Relaxed structures: Cs2NaUCl6

In Cs2NaUCl6, a fraction x of the Cs atoms was replaced by K. Every composition used one cell of 10 atoms with 2 of these sites, and the atoms and the lattice relaxed.

Cs2NaUCl6 (Fm-3m), spin-polarized, relaxed in r2SCAN (VASP):
{"group": "Fm-3m", "cell": {"a": 10.928}, "sites": [["Cl", "24e", 0, 0, 0.2505], ["Cs", "8c", 0.25, 0.25, 0.25], ["Na", "4b", 0, 0, 0.5], ["U", "4a", 0, 0, 0]]}

Cs2NaUCl6 (Fm-3m), spin-polarized, relaxed in OFR2 (VASP):
{"group": "Fm-3m", "cell": {"a": 10.77}, "sites": [["Cl", "24e", 0, 0, 0.2512], ["Cs", "8c", 0.25, 0.25, 0.25], ["Na", "4b", 0, 0, 0.5], ["U", "4a", 0, 0, 0]]}

CsKNaUCl6 (F-43m), spin-polarized, unstable to distortion according to a learned potential, relaxed in r2SCAN (VASP):
{"group": "F-43m", "cell": {"a": 10.865}, "sites": [["Cl", "24f", 0, 0, 0.2514], ["Cs", "4c", 0.25, 0.25, 0.25], ["K", "4d", 0.25, 0.25, 0.75], ["Na", "4b", 0, 0, 0.5], ["U", "4a", 0, 0, 0]]}

CsKNaUCl6 (F-43m), spin-polarized, unstable to distortion according to a learned potential, relaxed in OFR2 (VASP):
{"group": "F-43m", "cell": {"a": 10.715}, "sites": [["Cl", "24f", 0, 0, 0.2519], ["Cs", "4c", 0.25, 0.25, 0.25], ["K", "4d", 0.25, 0.25, 0.75], ["Na", "4b", 0, 0, 0.5], ["U", "4a", 0, 0, 0]]}

K2NaUCl6 (Fm-3m), spin-polarized, unstable to distortion according to a learned potential, relaxed in r2SCAN (VASP):
{"group": "Fm-3m", "cell": {"a": 10.795}, "sites": [["Cl", "24e", 0, 0, 0.2522], ["K", "8c", 0.25, 0.25, 0.25], ["Na", "4b", 0, 0, 0.5], ["U", "4a", 0, 0, 0]]}

K2NaUCl6 (Fm-3m), spin-polarized, unstable to distortion according to a learned potential, relaxed in OFR2 (VASP):
{"group": "Fm-3m", "cell": {"a": 10.652}, "sites": [["Cl", "24e", 0, 0, 0.2527], ["K", "8c", 0.25, 0.25, 0.25], ["Na", "4b", 0, 0, 0.5], ["U", "4a", 0, 0, 0]]}
